Crystal record: Na5Sb5P6H2 (Cm)

The starting structure is that of Ca5P3H (P6_3/mcm), with Ca replaced by equal parts of Na and Sb in one ordered arrangement.

Method
Structure relaxed by PBE in the program VASP. Also run on that structure: the hybrid HSE06@PBE (GPAW) and SCAN (VASP). Relaxed separately: the machine-learned potential PET-OMat-S.

Computing times, on virtual CPUs of a shared server
Method | k-points | One run
PBE (VASP) | 3×3×3 | not given
SCAN (VASP) | 3×3×3 | not given
HSE06@PBE (GPAW) | 2×2×2 | 3.2 min on 4 CPUs
PET-OMat-S | n/a | under 1 s on 1 CPU
One run is the wall time to compute the 18-atom cell from scratch, at fixed geometry with those k-points, plus any analysis of its bands, orbitals and charges, which differs between methods.

The formation energy's elemental references include orthorhombic P. In PBE, the valence edge lies off the points of symmetry and was only roughly located, which at times puts the hole mass 10% or more off.

Properties
Band gap (eV): PBE gives 0.43, HSE06@PBE gives 0.80, SCAN gives 0.51
Formation energy (eV/atom): PBE gives −0.072, PET-OMat-S gives −0.075
Volume per atom (Å³): PBE gives 23.80, PET-OMat-S gives 23.71
Bulk modulus (GPa): PET-OMat-S gives 21
Harmonic-mean electron mass (m_e): PBE gives 0.438
Harmonic-mean hole mass (m_e): PBE gives 0.73

In PBE the gap is indirect; the valence edge is mainly P p; the conduction edge is mainly P p and Sb p.

Stability
At 0 K, PET-OMat-S finds no imaginary vibration in a supercell of 36 atoms.

Structure
data_Na5Sb5P6H2
_symmetry_space_group_name_H-M 'Cm'
_symmetry_Int_Tables_number 8
_cell_length_a 9.888
_cell_length_b 12.838
_cell_length_c 6.914
_cell_angle_alpha 90
_cell_angle_beta 102.5
_cell_angle_gamma 90
loop_
_atom_site_label
_atom_site_fract_x
_atom_site_fract_y
_atom_site_fract_z
H1 0.0557 0 0.8456
H2 0.0496 0 0.4953
Na1 0.4789 0.1241 0.018
Na2 0.3915 0.3612 0.7185
Na3 0.8301 0 0.1765
P1 0.1977 0.2109 0.8305
P2 0.6537 0 0.7654
P3 0.21 0.3184 0.338
P4 0.3178 0 0.2561
Sb1 0.0407 0.3424 0.5644
Sb2 0.191 0 0.7072
Sb3 0.1322 0.1484 0.1576